Relaxed structures: Pd4Ni2Ge2Si

Films of Pd4Ni2Ge2Si with (010) faces were cut to different thicknesses. Each has the bulk's composition, and bare surfaces. Indices refer to the conventional cell of the ordered crystal (Amm2). On the hexagonal axes of the simpler crystal in which Ni and Pd aren't told apart, (010) is of the type {10-10}. The in-plane lattice was held at the bulk's, and all atoms relaxed.

The (010) surface of Pd4Ni2Ge2Si (Amm2), 5.4 Å film, relaxed in r2SCAN:
9
Lattice="6.4073 0 0 0 3.516 0 0 0 17.3615" pbc="T T F"
Pd 1.77 1.758 6.629
Ge 6.375 0 6.79
Ni 4.099 0 7.411
Pd 1.689 0 8.681
Si 3.319 1.758 8.681
Pd 5.745 1.758 8.681
Ni 4.099 0 9.95
Ge 6.375 0 10.571
Pd 1.77 1.758 10.732

The (010) surface of Pd4Ni2Ge2Si (Amm2), 5.4 Å film, relaxed in PBEsol:
9
Lattice="6.3829 0 0 0 3.4807 0 0 0 17.3615" pbc="T T F"
Pd 1.796 1.74 6.635
Ge 6.351 0 6.787
Ni 4.068 0 7.396
Pd 1.656 0 8.681
Si 3.301 1.74 8.681
Pd 5.719 1.74 8.681
Ni 4.068 0 9.965
Ge 6.351 0 10.574
Pd 1.796 1.74 10.726

The (010) surface of Pd4Ni2Ge2Si (Amm2), 10.9 Å film, relaxed in r2SCAN:
18
Lattice="6.4073 0 0 0 3.516 0 0 0 22.7935" pbc="T T F"
Pd 1.762 1.758 6.651
Ge 6.331 0 6.777
Ni 4.036 0 7.392
Si 3.29 1.758 8.64
Pd 5.706 1.758 8.645
Pd 1.618 0 8.729
Ni 4.055 0 10.03
Ge 6.392 0 10.535
Pd 2.051 1.758 10.879
Pd 5.255 1.758 11.914
Ge 3.189 0 12.258
Ni 0.851 0 12.763
Pd 4.821 0 14.065
Pd 2.502 1.758 14.148
Si 0.086 1.758 14.153
Ni 0.832 0 15.401
Ge 3.127 0 16.016
Pd 4.965 1.758 16.142

The (010) surface of Pd4Ni2Ge2Si (Amm2), 10.9 Å film, relaxed in PBEsol:
18
Lattice="6.3829 0 0 0 3.4807 0 0 0 22.7935" pbc="T T F"
Pd 1.777 1.74 6.662
Ge 6.313 0 6.778
Ni 4.014 0 7.383
Pd 5.688 1.74 8.647
Pd 1.605 0 8.733
Si 3.278 1.74 8.652
Ni 4.039 0 10.038
Ge 6.367 0 10.533
Pd 2.024 1.74 10.878
Pd 5.216 1.74 11.915
Ge 3.176 0 12.26
Ni 0.848 0 12.755
Pd 4.796 0 14.06
Si 0.087 1.74 14.141
Pd 2.496 1.74 14.146
Ni 0.822 0 15.411
Ge 3.122 0 16.015
Pd 4.968 1.74 16.132

The (010) surface of Pd4Ni2Ge2Si (Amm2), 16.3 Å film, relaxed in r2SCAN:
27
Lattice="6.4073 0 0 0 3.516 0 0 0 28.2254" pbc="T T F"
Pd 1.74 1.758 6.644
Ge 6.313 0 6.769
Ni 4.018 0 7.383
Si 3.271 1.758 8.634
Pd 5.686 1.758 8.645
Pd 1.6 0 8.721
Ni 4.039 0 10.021
Ge 6.377 0 10.531
Pd 2.038 1.758 10.872
Pd 5.223 1.758 11.924
Ge 3.192 0 12.256
Ni 0.84 0 12.755
Pd 4.825 0 14.113
Si 0.104 1.758 14.113
Pd 2.506 1.758 14.113
Ni 0.84 0 15.471
Ge 3.192 0 15.97
Pd 5.223 1.758 16.301
Pd 2.038 1.758 17.354
Ge 6.377 0 17.695
Ni 4.039 0 18.205
Pd 1.6 0 19.505
Si 3.271 1.758 19.591
Pd 5.686 1.758 19.58
Ni 4.018 0 20.842
Ge 6.313 0 21.456
Pd 1.74 1.758 21.581

The (010) surface of Pd4Ni2Ge2Si (Amm2), 16.3 Å film, relaxed in PBEsol:
27
Lattice="6.3829 0 0 0 3.4807 0 0 0 28.2254" pbc="T T F"
Pd 1.76 1.74 6.661
Ge 6.299 0 6.775
Ni 3.999 0 7.38
Pd 1.589 0 8.732
Si 3.261 1.74 8.652
Pd 5.67 1.74 8.65
Ni 4.026 0 10.034
Ge 6.353 0 10.535
Pd 2.015 1.74 10.877
Pd 5.186 1.74 11.93
Ge 3.179 0 12.262
Ni 0.835 0 12.752
Pd 4.8 0 14.113
Si 0.098 1.74 14.113
Pd 2.497 1.74 14.113
Ni 0.835 0 15.474
Ge 3.179 0 15.963
Pd 5.186 1.74 16.295
Pd 2.015 1.74 17.348
Ge 6.353 0 17.691
Ni 4.026 0 18.191
Pd 1.589 0 19.493
Si 3.261 1.74 19.573
Pd 5.67 1.74 19.575
Ni 3.999 0 20.846
Ge 6.299 0 21.45
Pd 1.76 1.74 21.565

The (010) surface of Pd4Ni2Ge2Si (Amm2), 21.7 Å film, relaxed in r2SCAN:
36
Lattice="6.4073 0 0 0 3.516 0 0 0 33.6574" pbc="T T F"
Pd 1.73 1.758 6.639
Ge 6.302 0 6.766
Ni 4.007 0 7.38
Si 3.26 1.758 8.631
Pd 5.675 1.758 8.639
Pd 1.589 0 8.716
Ni 4.029 0 10.016
Ge 6.367 0 10.526
Pd 2.027 1.758 10.867
Pd 5.213 1.758 11.919
Ge 3.182 0 12.255
Ni 0.831 0 12.748
Pd 4.817 0 14.106
Si 0.096 1.758 14.11
Pd 2.498 1.758 14.112
Ni 0.838 0 15.459
Ge 3.189 0 15.969
Pd 5.221 1.758 16.294
Pd 2.017 1.758 17.363
Ge 6.393 0 17.689
Ni 4.041 0 18.198
Si 3.3 1.758 19.548
Pd 5.701 1.758 19.546
Pd 1.613 0 19.551
Ni 4.034 0 20.909
Ge 6.386 0 21.403
Pd 2.009 1.758 21.739
Pd 5.23 1.758 22.791
Ge 3.163 0 23.131
Ni 0.826 0 23.642
Pd 4.793 0 24.942
Si 0.056 1.758 25.027
Pd 2.471 1.758 25.019
Ni 0.803 0 26.277
Ge 3.099 0 26.891
Pd 4.934 1.758 27.018

The (010) surface of Pd4Ni2Ge2Si (Amm2), 21.7 Å film, relaxed in PBEsol:
36
Lattice="6.3829 0 0 0 3.4807 0 0 0 33.6574" pbc="T T F"
Pd 1.751 1.74 6.661
Ge 6.29 0 6.777
Ni 3.989 0 7.382
Pd 5.661 1.74 8.649
Pd 1.58 0 8.733
Si 3.252 1.74 8.654
Ni 4.018 0 10.035
Ge 6.345 0 10.536
Pd 2.005 1.74 10.877
Pd 5.177 1.74 11.93
Ge 3.17 0 12.266
Ni 0.827 0 12.751
Pd 4.794 0 14.112
Si 0.091 1.74 14.115
Pd 2.489 1.74 14.117
Ni 0.834 0 15.469
Ge 3.177 0 15.968
Pd 5.186 1.74 16.295
Pd 1.994 1.74 17.363
Ge 6.369 0 17.69
Ni 4.025 0 18.189
Pd 1.602 0 19.545
Si 3.282 1.74 19.543
Pd 5.681 1.74 19.54
Ni 4.019 0 20.906
Ge 6.362 0 21.392
Pd 1.986 1.74 21.728
Pd 5.196 1.74 22.78
Ge 3.154 0 23.122
Ni 0.826 0 23.623
Pd 4.772 0 24.925
Si 0.06 1.74 25.004
Pd 2.47 1.74 25.008
Ni 0.798 0 26.275
Ge 3.099 0 26.88
Pd 4.943 1.74 26.996
